Crystal record: CeSc2In3 (P4/mmm)

This crystal was built from LaY2In3 (P4/mmm) by replacing La by Ce, then replacing Y by Sc.

PBEsol: plane-wave DFT (VASP), gave the structure
HSE06: hybrid DFT (our DFT code), at the PBEsol geometry
PET-OMat-S: machine-learned potential, relaxed for itself

Computing times, on virtual CPUs of a shared AMD EPYC server
Method | k-points | One run
PBEsol (VASP) | 10×10×3 | not given
OFR2 (VASP) | 10×10×3 | not given
HSE06 (our DFT code) | 8×8×3 | 2.2 min on 4 CPUs
HISS (our DFT code) | 8×8×3 | 3 min on 4 CPUs
PET-OMat-S | n/a | under 1 s on 1 CPU
One run is the wall time to compute the 6-atom cell from scratch, at fixed geometry with those k-points, plus any analysis of its bands, orbitals and charges, which differs between methods.

PBEsol: Without U the 4f levels lie too near the Fermi level. HSE06: An open 4f shell can settle in one of several states, which need not be the lowest. HSE06 tends to make a metal's bands too wide and its moments too large, so a GGA is often nearer to measurement. The density of states is a broadened average over interpolated bands, and can be 20% or more from the value at the Fermi level itself.

data_CeSc2In3
_symmetry_space_group_name_H-M 'P4/mmm'
_symmetry_Int_Tables_number 123
_cell_length_a 3.226
_cell_length_b 3.226
_cell_length_c 13.104
_cell_angle_alpha 90
_cell_angle_beta 90
_cell_angle_gamma 90
loop_
_atom_site_label
_atom_site_fract_x
_atom_site_fract_y
_atom_site_fract_z
Sc1 0 0 0.3415
In1 0.5 0.5 0.5
In2 0.5 0.5 0.1826
Ce1 0 0 0

Property | Method and value
Formation energy (eV/atom) | PBEsol gives −0.452, PET-OMat-S gives −0.424
Volume per atom (Å³) | PBEsol gives 22.74, PET-OMat-S gives 24.06
Bulk modulus (GPa) | PET-OMat-S gives 59
Density of states at E_F (states/eV per atom) | PBEsol gives 1.62, HSE06 gives 0.83
Shear modulus (GPa) | PET-OMat-S gives 31
Debye temperature from elasticity (K) | PET-OMat-S gives 250

It has no band gap in PBEsol, and the states at the Fermi level are mainly Ce f and Sc d. It has none in HSE06 or HISS either. r2SCAN in our DFT code has no result, as it didn't converge within the allowed steps.

At 0 K, PBEsol in our DFT code finds no imaginary vibration at the zone centre.